Trigonal Be6NiZn from first principles

The starting structure is that of Be3Cu (Fm-3m), with Cu replaced by equal parts of Ni and Zn in one ordered arrangement.

Method
r2SCAN: meta-GGA DFT (our DFT code), gave the structure
PBEsol: plane-wave DFT (our DFT code), relaxed for itself
PET-OMat-S: machine-learned potential, relaxed for itself

Computing times, on virtual CPUs of a shared Intel Xeon server
Method | k-points | One run
r2SCAN (our DFT code) | 12×12×12 | 1.7 min on 1 CPU
r2SCAN (VASP) | 12×12×12 | not given
PBEsol (our DFT code) | 12×12×12 | 56 s on 1 CPU
r2SCAN+rVV10 (our DFT code) | 12×12×12 | 75 s on 1 CPU
HSE06 (our DFT code) | 11×11×11 | 7.4 min on 8 CPUs
HSE12 (our DFT code) | 11×11×11 | 5.7 min on 8 CPUs
PET-OMat-S | n/a | under 1 s on 1 CPU
One run is the wall time to compute the 8-atom cell from scratch, at fixed geometry with those k-points, plus any analysis of its bands, orbitals and charges, which differs between methods.

The properties listed below are for a state with no moment on Ni. The density of states is a broadened average over interpolated bands, and can be 20% or more from the value at the Fermi level itself.

Structure
The crystal is trigonal (R-3m). Its primitive cell in fractional coordinates:
a, b, c = 3.677, 3.677, 6.417 Å; α, β, γ = 90°, 106.65°, 120°
Be 0.7585 0.3793 0.1378
Be 0.2551 0.1275 0.3826
Be 0.5073 0.7537 0.261
Be 0.7449 0.8725 0.6174
Be 0.2415 0.6207 0.8622
Be 0.4927 0.2463 0.739
Ni 0 0.5 0.5
Zn 0 0 0

Stability
At 0 K, PBEsol finds no imaginary vibration at the zone centre.

Properties
Property | Method and value
Formation energy (eV/atom) | r2SCAN gives −0.081, PBEsol gives −0.088, PET-OMat-S gives −0.089
Volume per atom (Å³) | r2SCAN gives 8.86, PBEsol gives 8.78, PET-OMat-S gives 8.95
Bulk modulus (GPa) | PBEsol gives 140, PET-OMat-S gives 130
Density of states at E_F (states/eV per atom) | r2SCAN gives 0.18, PBEsol gives 0.19
Shear modulus (GPa) | PBEsol gives 79, PET-OMat-S gives 59
Debye temperature from elasticity (K) | PBEsol gives 697, PET-OMat-S gives 605
Highest phonon at Γ (cm⁻¹) | PBEsol gives 581, PET-OMat-S gives 581

It has no band gap in r2SCAN. It has none in HSE06 or HSE12 either.